Relaxed structures: WPtPd

One point defect at a time was put into strained WPtPd: Pd vacancy; W-on-Pd antisite; Pd-on-W antisite. The perfect cell has 27 atoms. Its lattice was held, and the atoms relaxed.

WPtPd (Imm2), under -1.2% of biaxial strain in the (001) plane (on the ordered crystal's own axes), relaxed in PBEsol:
{"group": "Imm2", "cell": {"a": 2.723, "b": 3.874, "c": 8.276}, "sites": [["Pd", "2a", 0, 0, 0.6641], ["Pt", "2a", 0, 0, 0.3368], ["W", "2a", 0, 0, 0.9991]]}

A neutral Pd vacancy in WPtPd (Imm2), under -1.2% of biaxial strain in the (001) plane (on the ordered crystal's own axes), 27-atom cell, relaxed in PBEsol:
{"group": "Imm2", "cell": {"a": 8.17, "b": 11.622, "c": 8.276}, "sites": [["Pd", "4c", 0.1743, 0, 0.5024], ["Pd", "4d", 0, 0.1664, 0.0027], ["Pd", "8e", 0.1662, 0.3342, 0.5025], ["Pt", "2b", 0, 0.5, 0.3195], ["Pt", "4c", 0.167, 0, 0.8283], ["Pt", "4d", 0, 0.1662, 0.3317], ["Pt", "8e", 0.1649, 0.3356, 0.833], ["W", "2b", 0, 0.5, 0.6695], ["W", "4c", 0.1669, 0, 0.1683], ["W", "4d", 0, 0.1672, 0.6674], ["W", "8e", 0.1665, 0.3337, 0.1662]]}

A neutral W-on-Pd antisite in WPtPd (Imm2), under -1.2% of biaxial strain in the (001) plane (on the ordered crystal's own axes), 27-atom cell, relaxed in PBEsol:
{"group": "Imm2", "cell": {"a": 8.17, "b": 11.622, "c": 8.276}, "sites": [["Pd", "4c", 0.1679, 0, 0.5021], ["Pd", "4d", 0, 0.168, 0.0022], ["Pd", "8e", 0.1669, 0.3326, 0.5029], ["Pt", "2b", 0, 0.5, 0.3331], ["Pt", "4c", 0.1663, 0, 0.8307], ["Pt", "4d", 0, 0.1656, 0.3306], ["Pt", "8e", 0.166, 0.3342, 0.8296], ["W", "2b", 0, 0.5, 0.6679], ["W", "2b", 0, 0.5, 0.9995], ["W", "4c", "1/6", 0, 0.1658], ["W", "4d", 0, 0.1669, 0.666], ["W", "8e", 0.1639, 0.3349, 0.1687]]}

A neutral Pd-on-W antisite in WPtPd (Imm2), under -1.2% of biaxial strain in the (001) plane (on the ordered crystal's own axes), 27-atom cell, relaxed in PBEsol:
{"group": "Imm2", "cell": {"a": 8.17, "b": 11.622, "c": 8.276}, "sites": [["Pd", "2b", 0, 0.5, 0.3381], ["Pd", "2b", 0, 0.5, 0.9989], ["Pd", "4c", 0.1671, 0, 0.8358], ["Pd", "4d", 0, 0.1664, 0.3363], ["Pd", "8e", 0.168, 0.3329, 0.835], ["Pt", "2b", 0, 0.5, 0.657], ["Pt", "4c", 0.167, 0, 0.163], ["Pt", "4d", 0, 0.1664, 0.6629], ["Pt", "8e", 0.1687, 0.3319, 0.1655], ["W", "4c", 0.166, 0, 0.5018], ["W", "4d", 0, 0.168, 0.001], ["W", "8e", 0.1673, 0.3334, 0.5006]]}
